Relaxed structures: PbS

Hydrostatic pressure was applied to PbS. The atoms and the lattice relaxed at each pressure.

PbS (Fm-3m), at 1 GPa, relaxed in r2SCAN (VASP):
{"group": "Fm-3m", "cell": {"a": 5.942}, "sites": [["Pb", "4a", 0, 0, 0], ["S", "4b", 0, 0, 0.5]]}

PbS (Fm-3m), at 1 GPa, relaxed in AM05 (SIESTA):
{"group": "Fm-3m", "cell": {"a": 5.922}, "sites": [["Pb", "4a", 0, 0, 0], ["S", "4b", 0, 0, 0.5]]}

PbS (Fm-3m), at 2 GPa, relaxed in r2SCAN (VASP):
{"group": "Fm-3m", "cell": {"a": 5.911}, "sites": [["Pb", "4a", 0, 0, 0], ["S", "4b", 0, 0, 0.5]]}

PbS (Fm-3m), at 2 GPa, relaxed in AM05 (SIESTA):
{"group": "Fm-3m", "cell": {"a": 5.891}, "sites": [["Pb", "4a", 0, 0, 0], ["S", "4b", 0, 0, 0.5]]}

PbS (Fm-3m), at 3 GPa, relaxed in AM05 (SIESTA):
{"group": "Fm-3m", "cell": {"a": 5.861}, "sites": [["Pb", "4a", 0, 0, 0], ["S", "4b", 0, 0, 0.5]]}
